Relaxed structures: TiV2MoO6

In TiV2MoO6, every O atom was replaced by S or Se. Each began in the structure of TiV2MoO6, and the atoms and the lattice relaxed within its symmetry.

TiV2MoS6 (R3), relaxed in PBEsol:
{"group": "R3", "cell": {"a": 5.672, "c": 16.985}, "sites": [["Mo", "3a", 0, 0, 0.4824], ["S", "9b", 0.002, 0.6816, 0.2312], ["S", "9b", 0.0049, 0.3444, 0.3982], ["Ti", "3a", 0, 0, 0.9818], ["V", "3a", 0, 0, 0.3168], ["V", "3a", 0, 0, 0.8154]]}

TiV2MoS6 (R3), relaxed in HSE06:
{"group": "R3", "cell": {"a": 5.706, "c": 16.933}, "sites": [["Mo", "3a", 0, 0, 0.5172], ["S", "9b", 0.0098, 0.3383, 0.9354], ["S", "9b", 0.014, 0.6667, 0.4356], ["Ti", "3a", 0, 0, 0.0178], ["V", "3a", 0, 0, 0.185], ["V", "3a", 0, 0, 0.6826]]}

TiV2MoSe6 (R3), spin-polarized, unstable to distortion according to a learned potential, relaxed in PBEsol (doubtful):
{"group": "R3", "cell": {"a": 6.136, "c": 17.29}, "sites": [["Mo", "3a", 0, 0, 0.4791], ["Se", "9b", 0.0013, 0.3451, 0.3985], ["Se", "9b", 0.0047, 0.6779, 0.2316], ["Ti", "3a", 0, 0, 0.9801], ["V", "3a", 0, 0, 0.3191], ["V", "3a", 0, 0, 0.8159]]}
